Relaxed structures: TiVSi4

Biaxial strain was applied to TiVSi4 in the (100) plane. Positive strain is tensile. Indices refer to the conventional cell of the ordered crystal (F222). The atoms and the rest of the lattice relaxed, so that the only stress is the imposed one.

TiVSi4 (F222), -1.2% biaxial strain in the (100) plane, relaxed in PBE (VASP):
{"group": "F222", "cell": {"a": 4.712, "b": 8.028, "c": 8.36}, "sites": [["Si", "8f", 0, 0.1637, 0], ["Si", "8i", 0.25, 0.0884, 0.25], ["Ti", "4d", 0.25, 0.25, 0.75], ["V", "4b", 0, 0, 0.5]]}

TiVSi4 (F222), -2.4% biaxial strain in the (100) plane, relaxed in PBE (VASP):
{"group": "F222", "cell": {"a": 4.733, "b": 7.931, "c": 8.258}, "sites": [["Si", "8f", 0, 0.1646, 0], ["Si", "8i", 0.25, 0.0879, 0.25], ["Ti", "4d", 0.25, 0.25, 0.75], ["V", "4b", 0, 0, 0.5]]}

TiVSi4 (F222), -3.6% biaxial strain in the (100) plane, relaxed in PBE (VASP):
{"group": "F222", "cell": {"a": 4.756, "b": 7.833, "c": 8.157}, "sites": [["Si", "8f", 0, 0.1655, 0], ["Si", "8i", 0.25, 0.0873, 0.25], ["Ti", "4d", 0.25, 0.25, 0.75], ["V", "4b", 0, 0, 0.5]]}

TiVSi4 (F222), -3.6% biaxial strain in the (100) plane, other dimensions held, relaxed in PBE (VASP):
{"group": "F222", "cell": {"a": 4.692, "b": 7.833, "c": 8.157}, "sites": [["Si", "8f", 0, 0.1649, 0], ["Si", "8i", 0.25, 0.0875, 0.25], ["Ti", "4d", 0.25, 0.25, 0.75], ["V", "4b", 0, 0, 0.5]]}
